Relaxed structures: MnFeAl2Sn2

Films of MnFeAl2Sn2 with (001) faces were cut to different thicknesses. Each has the bulk's composition, and bare surfaces. The in-plane lattice was held at the bulk's, and all atoms relaxed.

The (001) surface of MnFeAl2Sn2 (P-4m2), 6.0 Å film, spin-polarized, relaxed in PBEsol (VASP):
6
Lattice="4.0767 0 0 0 4.0767 0 0 0 16.5018" pbc="T T F"
Sn 2.038 0 6.24
Al 0 2.038 6.914
Mn 0 0 8.251
Fe 2.038 2.038 8.251
Al 2.038 0 9.587
Sn 0 2.038 10.262

The (001) surface of MnFeAl2Sn2 (P-4m2), 12.0 Å film, spin-polarized, relaxed in PBEsol (VASP):
12
Lattice="4.0767 0 0 0 4.0767 0 0 0 22.4843" pbc="T T F"
Sn 2.038 0 6.315
Al 0 2.038 6.9
Mn 0 0 8.227
Fe 2.038 2.038 8.281
Al 2.038 0 9.7
Sn 0 2.038 10.02
Sn 2.038 0 12.464
Al 0 2.038 12.784
Fe 2.038 2.038 14.204
Mn 0 0 14.257
Al 2.038 0 15.584
Sn 0 2.038 16.17

The (001) surface of MnFeAl2Sn2 (P-4m2), 17.9 Å film, spin-polarized, relaxed in PBEsol (VASP):
18
Lattice="4.0767 0 0 0 4.0767 0 0 0 28.4668" pbc="T T F"
Sn 2.038 0 6.315
Al 0 2.038 6.906
Mn 0 0 8.228
Fe 2.038 2.038 8.275
Al 2.038 0 9.695
Sn 0 2.038 10.013
Sn 2.038 0 12.476
Al 0 2.038 12.756
Mn 0 0 14.233
Fe 2.038 2.038 14.233
Al 2.038 0 15.711
Sn 0 2.038 15.991
Sn 2.038 0 18.453
Al 0 2.038 18.772
Mn 0 0 20.239
Fe 2.038 2.038 20.192
Al 2.038 0 21.56
Sn 0 2.038 22.151
